Relaxed structures: LiBO2

Films of LiBO2 with (010) faces were cut to different thicknesses. Each has the bulk's composition, and bare surfaces. The in-plane lattice was held at the bulk's, and all atoms relaxed.

The (010) surface of LiBO2 (P21/c), 4.4 Å film, relaxed in r2SCAN (VASP):
16
Lattice="6.37 -0.0221 0 -2.4887 5.2778 0 0 0 16.116" pbc="T T F"
O -0.619 4.887 6.528
O 2.566 4.876 6.528
B 4.641 0.749 6.748
B 1.456 0.76 6.748
O 1.127 1.966 6.995
O 4.312 1.954 6.995
Li -0.417 3.126 7.008
Li 2.768 3.115 7.008
Li 1.113 2.14 9.108
Li 4.298 2.129 9.108
O -0.431 3.301 9.121
O 2.754 3.29 9.121
B -0.76 4.507 9.368
B 2.425 4.496 9.368
O 1.316 0.38 9.588
O 4.501 0.369 9.588

The (010) surface of LiBO2 (P21/c), 4.4 Å film, relaxed in PBEsol (VASP):
16
Lattice="6.405 -0.0002 0 -2.4842 5.2921 0 0 0 16.116" pbc="T T F"
O -0.607 4.9 6.541
O 2.595 4.9 6.541
B 1.468 0.767 6.765
B 4.67 0.767 6.765
O 1.144 1.986 6.995
O 4.347 1.986 6.995
Li -0.415 3.132 7.004
Li 2.788 3.132 7.004
Li 1.133 2.16 9.112
Li 4.336 2.16 9.112
O -0.426 3.306 9.121
O 2.777 3.305 9.121
B -0.749 4.525 9.351
B 2.453 4.525 9.351
O 1.325 0.392 9.575
O 4.528 0.392 9.575

The (010) surface of LiBO2 (P21/c), 6.6 Å film, relaxed in r2SCAN (VASP):
24
Lattice="6.37 -0.0221 0 -2.4887 5.2778 0 0 0 18.3" pbc="T T F"
O 2.666 -0.001 6.853
Li 2.696 2.967 6.876
B 3.955 0.539 7.035
O 4.236 1.837 7.031
O 1.169 1.902 7
Li -0.421 2.821 7.151
B 1.634 0.753 7.438
O 2.405 4.808 7.402
O 1.229 0.318 8.728
B 2.405 4.528 8.784
Li 4.269 2.252 9.043
O -0.454 3.335 9.062
O 2.731 3.324 9.238
Li 1.084 2.263 9.257
B -0.78 4.539 9.516
O 4.414 0.307 9.572
B 4.819 0.742 10.862
O -0.78 4.819 10.898
Li 2.764 2.81 11.149
B 0.77 0.55 11.265
O 1.051 1.848 11.269
O 4.354 1.891 11.3
O 5.851 -0.012 11.447
Li -0.489 2.978 11.424

The (010) surface of LiBO2 (P21/c), 6.6 Å film, relaxed in PBEsol (VASP):
24
Lattice="6.405 -0.0002 0 -2.4842 5.2921 0 0 0 18.3" pbc="T T F"
O 2.69 0.012 6.858
Li 2.723 2.983 6.856
B 3.98 0.554 7.04
O 1.184 1.92 6.992
O 4.268 1.857 7.024
Li -0.418 2.838 7.147
B 1.651 0.768 7.438
O 2.436 4.831 7.404
O 1.232 0.326 8.724
B 2.429 4.553 8.789
Li 4.298 2.276 9.036
O -0.454 3.343 9.052
O 2.748 3.343 9.248
Li 1.096 2.277 9.264
B -0.774 4.553 9.511
O 4.434 0.326 9.576
B 4.854 0.767 10.862
O -0.766 4.831 10.896
Li 2.785 2.838 11.153
B 0.778 0.554 11.26
O 1.066 1.857 11.276
O 4.387 1.92 11.308
O 5.893 0.012 11.441
Li -0.48 2.983 11.444

The (010) surface of LiBO2 (P21/c), 8.7 Å film, relaxed in r2SCAN (VASP):
32
Lattice="6.37 -0.0221 0 -2.4887 5.2778 0 0 0 20.484" pbc="T T F"
O 2.737 0.058 6.855
Li 2.771 3.019 6.86
B 4.029 0.59 7.035
O 4.312 1.89 7.025
O 1.234 1.963 6.96
Li -0.338 2.915 7.144
B 1.706 0.83 7.426
O 2.476 4.861 7.412
O 1.314 0.427 8.73
B 2.508 4.588 8.794
Li 4.365 2.302 8.986
O -0.436 3.423 9.053
O 2.808 3.376 9.243
Li 1.09 2.299 9.328
B -0.753 4.631 9.506
O 4.609 0.41 9.584
O -0.728 4.846 10.9
B 4.635 0.625 10.978
O 1.073 1.88 11.241
Li 2.792 2.957 11.156
O 4.318 1.832 11.431
Li -0.483 2.954 11.498
B 1.373 0.667 11.69
O 2.568 4.829 11.754
O 1.405 0.394 13.072
B 2.176 4.425 13.058
Li 4.22 2.341 13.34
B -0.147 4.665 13.449
O 2.647 3.292 13.524
O -0.431 3.366 13.459
Li 1.11 2.236 13.624
O 1.144 5.198 13.629

The (010) surface of LiBO2 (P21/c), 8.7 Å film, relaxed in PBEsol (VASP):
32
Lattice="6.405 -0.0002 0 -2.4842 5.2921 0 0 0 20.484" pbc="T T F"
O 2.757 0.079 6.853
O 1.243 1.989 6.946
Li 2.785 3.049 6.852
B 4.048 0.614 7.039
O 4.335 1.918 7.021
Li -0.352 2.918 7.135
B 1.719 0.852 7.418
O 2.502 4.893 7.414
O 1.312 0.441 8.718
B 2.532 4.617 8.798
Li 4.382 2.319 9.006
O -0.448 3.435 9.041
O 2.823 3.395 9.246
Li 1.094 2.321 9.319
B -0.754 4.653 9.494
O 4.639 0.428 9.593
O -0.719 4.864 10.891
B 4.675 0.639 10.99
O 1.098 1.897 11.238
Li 2.827 2.97 11.165
O 4.369 1.857 11.443
Li -0.462 2.973 11.478
B 1.389 0.675 11.686
O 2.609 4.851 11.766
O 1.419 0.399 13.07
B 2.202 4.44 13.066
Li 4.273 2.374 13.349
B -0.127 4.678 13.445
O 2.678 3.303 13.538
O -0.414 3.374 13.463
Li 1.136 2.243 13.632
O 1.164 5.213 13.631

The (010) surface of LiBO2 (P21/c), 10.9 Å film, relaxed in r2SCAN (VASP):
40
Lattice="6.37 -0.0221 0 -2.4887 5.2778 0 0 0 22.6679" pbc="T T F"
O 2.693 0.019 6.848
Li 2.723 2.997 6.879
B 3.979 0.559 7.038
O 1.194 1.926 6.962
O 4.259 1.857 7.03
Li -0.391 2.861 7.128
B 1.661 0.787 7.42
O 2.428 4.835 7.423
O 1.261 0.373 8.72
B 2.459 4.558 8.803
Li 4.323 2.261 9.013
O -0.47 3.373 9.035
O 2.776 3.347 9.244
Li 1.056 2.251 9.318
B -0.809 4.572 9.491
O 4.547 0.369 9.601
O -0.808 4.77 10.889
B 4.558 0.592 10.994
Li 2.756 2.942 11.142
O 1.119 1.831 11.237
O 4.304 1.82 11.431
Li -0.429 2.953 11.526
B 1.373 0.603 11.674
O 2.377 4.759 11.779
O 1.362 0.38 13.067
B 2.376 4.561 13.177
Li 4.241 2.24 13.35
O -0.409 3.358 13.424
O 2.715 3.362 13.633
Li 1.138 2.272 13.655
O 4.446 0.362 13.948
B -0.726 4.569 13.865
B 4.846 0.776 15.248
O -0.757 4.846 15.245
Li 2.794 2.85 15.54
B 0.794 0.57 15.63
O 1.074 1.868 15.638
O 4.379 1.915 15.706
O 5.878 0.008 15.82
Li -0.462 3.008 15.789

The (010) surface of LiBO2 (P21/c), 10.9 Å film, relaxed in PBEsol (VASP):
40
Lattice="6.405 -0.0002 0 -2.4842 5.2921 0 0 0 22.6679" pbc="T T F"
O 2.721 0.038 6.849
Li 2.749 3.013 6.865
B 4.009 0.578 7.039
O 1.211 1.948 6.953
O 4.295 1.881 7.023
Li -0.39 2.869 7.13
B 1.682 0.806 7.417
O 2.464 4.861 7.419
O 1.268 0.386 8.713
B 2.488 4.583 8.802
Li 4.353 2.279 9.017
O -0.471 3.385 9.025
O 2.797 3.365 9.246
Li 1.07 2.273 9.312
B -0.804 4.592 9.483
O 4.575 0.385 9.601
O -0.803 4.783 10.885
B 4.584 0.606 10.996
Li 2.774 2.954 11.149
O 1.132 1.842 11.234
O 4.335 1.842 11.434
Li -0.429 2.954 11.519
B 1.381 0.606 11.671
O 2.399 4.783 11.783
O 1.372 0.385 13.067
B 2.398 4.592 13.185
Li 4.272 2.273 13.356
O -0.405 3.365 13.422
O 2.731 3.384 13.643
Li 1.15 2.279 13.651
B -0.715 4.583 13.866
O 4.471 0.386 13.955
O -0.738 4.861 15.249
B 4.884 0.806 15.251
Li 2.813 2.869 15.538
B 0.806 0.578 15.629
O 1.093 1.881 15.645
O 4.413 1.948 15.715
O 5.923 0.038 15.819
Li -0.453 3.013 15.803
